Crystal record: CsNa2BiSe4 (I-42m)

This crystal was built from CsNa2SbSe4 (I-42m) by replacing Sb by Bi.

VASP relaxed the cell in PBEsol, with PBE PAW potentials (Na_pv, Se, Cs_sv, Bi_d), a 450 eV cutoff, Gaussian smearing of 0.02 eV. A copy was also relaxed with the hybrid HSE06 (VASP), the machine-learned potential PET-OMat-S and r2SCAN (GPAW).

Computing times, on virtual CPUs of a shared Intel Xeon server
Method | k-points | One run
PBEsol (VASP) | 4×4×4 | not given
r2SCAN (GPAW) | 4×4×4 | 3.5 min on 2 CPUs
SCAN+rVV10 (VASP) | 4×4×4 | not given
RS-DDH (VASP) | 3×3×3 | not given
HSE06 (VASP) | 3×3×3 | not given
PET-OMat-S | n/a | under 1 s on 1 CPU
One run is the wall time to compute the 8-atom cell from scratch, at fixed geometry with those k-points, plus any analysis of its bands, orbitals and charges, which differs between methods. One run of RS-DDH (VASP) leaves out the run for its permittivity. Semilocal runs correct the energies, forces and stresses of HSE06 (VASP) for a coarse k-mesh, and a single run's time leaves them out.

Spin-orbit coupling is left out of the properties listed below, though the crystal holds Bi. The HSE06 k-mesh is coarse, which can put its gap about 0.05 eV off.

The crystal is tetragonal (I-42m). Its primitive cell in extended XYZ format, in Å:
8
Lattice="-3.8618 4.5127 -3.8618 3.8618 4.5127 3.8618 3.8618 -4.5127 -3.8618" pbc="T T T"
Na 0 2.256 -3.862
Na 3.862 2.256 0
Se 1.514 3.049 -1.514
Se 1.514 5.977 1.514
Se 2.347 -1.464 -2.347
Se -1.514 5.977 -1.514
Bi 0 4.513 0
Cs 0 0 0

Bi has 4 Se at 2.59 Å.

Property | Method and value
Band gap (eV) | PBEsol gives 0.68, HSE06 gives 1.81, r2SCAN gives 1.09
Formation energy (eV/atom) | PBEsol gives −0.659, HSE06 gives −0.792, PET-OMat-S gives −0.702, r2SCAN gives −0.853
Volume per atom (Å³) | PBEsol gives 33.65, HSE06 gives 35.29, PET-OMat-S gives 36.20, r2SCAN gives 34.87
Bulk modulus (GPa) | PBEsol gives 17, PET-OMat-S gives 15, r2SCAN gives 18
Harmonic-mean electron mass (m_e) | PBEsol gives 0.638, HSE06 gives 0.788, r2SCAN gives 0.774
Shear modulus (GPa) | PBEsol gives 6, PET-OMat-S gives 6, r2SCAN gives 8

In PBEsol the gap is direct; the valence edge is mainly Se p; the conduction edge is mainly Se p and Bi s.

At 0 K, PBEsol finds no imaginary vibration at the zone centre, though PET-OMat-S finds a vibration that is very soft or unstable.